Relaxed structures: TaNb3N4

Hydrostatic pressure was applied to TaNb3N4. The atoms and the lattice relaxed at each pressure.

TaNb3N4 (R-3m), unstable to distortion according to a learned potential, relaxed in r2SCAN:
{"group": "R-3m", "cell": {"a": 3.121, "c": 30.479}, "sites": [["N", "6c", 0, 0, 0.1251], ["N", "6c", 0, 0, 0.3732], ["Nb", "3b", 0, 0, 0.5], ["Nb", "6c", 0, 0, 0.25], ["Ta", "3a", 0, 0, 0]]}

TaNb3N4 (R-3m), unstable to distortion according to a learned potential, relaxed in PBEsol:
{"group": "R-3m", "cell": {"a": 3.101, "c": 30.272}, "sites": [["N", "6c", 0, 0, 0.1251], ["N", "6c", 0, 0, 0.3738], ["Nb", "3b", 0, 0, 0.5], ["Nb", "6c", 0, 0, 0.2499], ["Ta", "3a", 0, 0, 0]]}

TaNb3N4 (R-3m), at 2.5 GPa, relaxed in r2SCAN:
{"group": "R-3m", "cell": {"a": 3.114, "c": 30.402}, "sites": [["N", "6c", 0, 0, 0.1251], ["N", "6c", 0, 0, 0.3733], ["Nb", "3b", 0, 0, 0.5], ["Nb", "6c", 0, 0, 0.25], ["Ta", "3a", 0, 0, 0]]}

TaNb3N4 (R-3m), at 2.5 GPa, relaxed in PBEsol:
{"group": "R-3m", "cell": {"a": 3.094, "c": 30.192}, "sites": [["N", "6c", 0, 0, 0.1251], ["N", "6c", 0, 0, 0.3738], ["Nb", "3b", 0, 0, 0.5], ["Nb", "6c", 0, 0, 0.2499], ["Ta", "3a", 0, 0, 0]]}

TaNb3N4 (R-3m), at 5 GPa, relaxed in r2SCAN:
{"group": "R-3m", "cell": {"a": 3.106, "c": 30.329}, "sites": [["N", "6c", 0, 0, 0.1251], ["N", "6c", 0, 0, 0.3733], ["Nb", "3b", 0, 0, 0.5], ["Nb", "6c", 0, 0, 0.25], ["Ta", "3a", 0, 0, 0]]}

TaNb3N4 (R-3m), at 5 GPa, relaxed in PBEsol:
{"group": "R-3m", "cell": {"a": 3.086, "c": 30.121}, "sites": [["N", "6c", 0, 0, 0.1251], ["N", "6c", 0, 0, 0.3738], ["Nb", "3b", 0, 0, 0.5], ["Nb", "6c", 0, 0, 0.2499], ["Ta", "3a", 0, 0, 0]]}

TaNb3N4 (R-3m), at 7.5 GPa, relaxed in r2SCAN:
{"group": "R-3m", "cell": {"a": 3.099, "c": 30.255}, "sites": [["N", "6c", 0, 0, 0.1251], ["N", "6c", 0, 0, 0.3734], ["Nb", "3b", 0, 0, 0.5], ["Nb", "6c", 0, 0, 0.25], ["Ta", "3a", 0, 0, 0]]}

TaNb3N4 (R-3m), at 7.5 GPa, relaxed in PBEsol:
{"group": "R-3m", "cell": {"a": 3.079, "c": 30.051}, "sites": [["N", "6c", 0, 0, 0.1251], ["N", "6c", 0, 0, 0.3739], ["Nb", "3b", 0, 0, 0.5], ["Nb", "6c", 0, 0, 0.2499], ["Ta", "3a", 0, 0, 0]]}
